Relaxed structures: CoAgNi

In CoAgNi, every Ag atom was replaced by Al, Ru or In. Each began in the structure of CoAgNi, and the atoms and the lattice relaxed within its symmetry.

CoAgNi (P3m1), spin-polarized, relaxed in rSCAN (GPAW) (doubtful):
{"group": "P3m1", "cell": {"a": 2.637, "c": 6.494}, "sites": [["Ag", "1b", "1/3", "2/3", 0.6645], ["Co", "1a", 0, 0, 0.0221], ["Ni", "1c", "2/3", "1/3", 0.3133]]}

CoAgNi (P3m1), spin-polarized, relaxed in vdW-DF-cx (SIESTA) (doubtful):
{"group": "P3m1", "cell": {"a": 2.64, "c": 6.394}, "sites": [["Ag", "1b", "1/3", "2/3", 0.6655], ["Co", "1a", 0, 0, 0.0226], ["Ni", "1c", "2/3", "1/3", 0.3119]]}

CoAlNi (P3m1), spin-polarized, relaxed in PBEsol (VASP):
{"group": "P3m1", "cell": {"a": 2.601, "c": 5.827}, "sites": [["Al", "1c", "2/3", "1/3", 0.3329], ["Co", "1a", 0, 0, 0.0015], ["Ni", "1b", "1/3", "2/3", 0.6656]]}

CoAlNi (P3m1), spin-polarized, relaxed in vdW-DF-cx (SIESTA):
{"group": "P3m1", "cell": {"a": 2.612, "c": 5.874}, "sites": [["Al", "1c", "2/3", "1/3", 0.3328], ["Co", "1a", 0, 0, 0.0014], ["Ni", "1b", "1/3", "2/3", 0.6658]]}

CoRuNi (P3m1), spin-polarized, relaxed in vdW-DF-cx (SIESTA):
{"group": "P3m1", "cell": {"a": 2.569, "c": 6.138}, "sites": [["Co", "1a", 0, 0, 0.0031], ["Ni", "1c", "2/3", "1/3", 0.3266], ["Ru", "1b", "1/3", "2/3", 0.6703]]}

CoInNi (P3m1), spin-polarized, unstable to distortion according to a learned potential, relaxed in rSCAN (GPAW):
{"group": "P3m1", "cell": {"a": 2.897, "c": 6.033}, "sites": [["Co", "1a", 0, 0, 0.0238], ["In", "1b", "1/3", "2/3", 0.6606], ["Ni", "1c", "2/3", "1/3", 0.3157]]}

CoInNi (P3m1), spin-polarized, unstable to distortion according to a learned potential, relaxed in vdW-DF-cx (SIESTA):
{"group": "P3m1", "cell": {"a": 2.848, "c": 6.099}, "sites": [["Co", "1a", 0, 0, 0.0223], ["In", "1b", "1/3", "2/3", 0.665], ["Ni", "1c", "2/3", "1/3", 0.3127]]}

CoInNi (P3m1), held on the lattice of CoAgNi, spin-polarized, relaxed in PBEsol (VASP):
{"group": "P3m1", "cell": {"a": 2.623, "c": 6.366}, "sites": [["Co", "1a", 0, 0, 0.0209], ["In", "1b", "1/3", "2/3", 0.6651], ["Ni", "1c", "2/3", "1/3", 0.3139]]}

CoInNi (P3m1), held on the lattice of CoAgNi, spin-polarized, relaxed in vdW-DF-cx (SIESTA):
{"group": "P3m1", "cell": {"a": 2.64, "c": 6.394}, "sites": [["Co", "1a", 0, 0, 0.021], ["In", "1b", "1/3", "2/3", 0.6655], ["Ni", "1c", "2/3", "1/3", 0.3135]]}
